Relaxed structures: In5PAs2Sb2

Biaxial strain was applied to In5PAs2Sb2 in the (010) plane. Positive strain is tensile. Indices refer to the conventional cell of the ordered crystal (Cm). The atoms and the rest of the lattice relaxed, so that the only stress is the imposed one.

In5PAs2Sb2 (Cm), -1.2% biaxial strain in the (010) plane, relaxed in PBEsol (VASP):
{"group": "Cm", "cell": {"a": 14.407, "b": 4.44, "c": 10.631, "beta": 119.56}, "sites": [["As", "2a", 0.1968, 0, 0.5521], ["As", "2a", 0.3011, 0.5, 0.9527], ["In", "2a", 0.0956, 0.5, 0.4173], ["In", "2a", 0.2103, 0, 0.8076], ["In", "2a", 0.3135, 0.5, 0.2078], ["In", "2a", 0.387, 0, 0.5738], ["In", "2a", 0.4965, 0.5, 0.9985], ["P", "2a", 0.3983, 0, 0.3424], ["Sb", "2a", 0.1049, 0.5, 0.161], ["Sb", "2a", 0.4959, 0.5, 0.7368]]}

In5PAs2Sb2 (Cm), -2.4% biaxial strain in the (010) plane, relaxed in PBEsol (VASP):
{"group": "Cm", "cell": {"a": 14.232, "b": 4.485, "c": 10.502, "beta": 119.56}, "sites": [["As", "2a", 0.1997, 0, 0.0486], ["As", "2a", 0.3042, 0.5, 0.4488], ["In", "2a", 0.0023, 0, 0.0001], ["In", "2a", 0.1126, 0.5, 0.4257], ["In", "2a", 0.1854, 0, 0.7911], ["In", "2a", 0.2887, 0.5, 0.1906], ["In", "2a", 0.4036, 0, 0.5808], ["P", "2a", 0.1026, 0.5, 0.6595], ["Sb", "2a", 0.0051, 0, 0.265], ["Sb", "2a", 0.3956, 0, 0.8397]]}

In5PAs2Sb2 (Cm), -3.6% biaxial strain in the (010) plane, relaxed in PBEsol (VASP):
{"group": "Cm", "cell": {"a": 14.057, "b": 4.532, "c": 10.373, "beta": 119.56}, "sites": [["As", "2a", 0.2006, 0, 0.0499], ["As", "2a", 0.3053, 0.5, 0.4499], ["In", "2a", 0.0011, 0, 0.9987], ["In", "2a", 0.1122, 0.5, 0.4253], ["In", "2a", 0.1842, 0, 0.7897], ["In", "2a", 0.2876, 0.5, 0.1887], ["In", "2a", 0.4028, 0, 0.5788], ["P", "2a", 0.1037, 0.5, 0.6617], ["Sb", "2a", 0.0062, 0, 0.267], ["Sb", "2a", 0.3962, 0, 0.8404]]}

In5PAs2Sb2 (Cm), -3.6% biaxial strain in the (010) plane, other dimensions held, relaxed in PBEsol (VASP):
{"group": "Cm", "cell": {"a": 14.057, "b": 4.4, "c": 10.373, "beta": 119.56}, "sites": [["As", "2a", 0.1959, 0, 0.5519], ["As", "2a", 0.3006, 0.5, 0.9517], ["In", "2a", 0.0961, 0.5, 0.4201], ["In", "2a", 0.2116, 0, 0.8101], ["In", "2a", 0.3144, 0.5, 0.2084], ["In", "2a", 0.3865, 0, 0.5728], ["In", "2a", 0.498, 0.5, 0.9993], ["P", "2a", 0.3969, 0, 0.3394], ["Sb", "2a", 0.1049, 0.5, 0.1617], ["Sb", "2a", 0.4951, 0.5, 0.7345]]}
